Relaxed structures: Hg2SSe

Superlattices of Hg2SSe and Hg2TeSe were built with (0001) interfaces. Each has n planes of S and then n of Te, and n was varied. Each stands free: its atoms and lattice relaxed, so the two kinds of layer share one in-plane lattice. The two pure crystals are given unstrained, in the same structure.

Hg4TeSSe2 (P3m1), 1 + 1 superlattice, relaxed in PBEsol (VASP):
{"group": "P3m1", "cell": {"a": 4.364, "c": 14.297}, "sites": [["Hg", "1a", 0, 0, 0.2378], ["Hg", "1a", 0, 0, 0.7608], ["Hg", "1b", "1/3", "2/3", 0.5146], ["Hg", "1b", "1/3", "2/3", 0.9886], ["S", "1a", 0, 0, 0.9398], ["Se", "1b", "1/3", "2/3", 0.176], ["Se", "1b", "1/3", "2/3", 0.6993], ["Te", "1a", 0, 0, 0.4348]]}

Hg4TeSSe2 (P3m1), 2 + 2 superlattice, relaxed in PBEsol (VASP):
{"group": "P3m1", "cell": {"a": 4.364, "c": 28.595}, "sites": [["Hg", "1a", 0, 0, 0.1128], ["Hg", "1a", 0, 0, 0.3751], ["Hg", "1a", 0, 0, 0.6364], ["Hg", "1a", 0, 0, 0.8744], ["Hg", "1b", "1/3", "2/3", 0.2514], ["Hg", "1b", "1/3", "2/3", 0.5133], ["Hg", "1b", "1/3", "2/3", 0.7504], ["Hg", "1b", "1/3", "2/3", 0.9882], ["S", "1a", 0, 0, 0.7258], ["S", "1a", 0, 0, 0.9641], ["Se", "1b", "1/3", "2/3", 0.0821], ["Se", "1b", "1/3", "2/3", 0.3438], ["Se", "1b", "1/3", "2/3", 0.6056], ["Se", "1b", "1/3", "2/3", 0.8439], ["Te", "1a", 0, 0, 0.2114], ["Te", "1a", 0, 0, 0.4733]]}
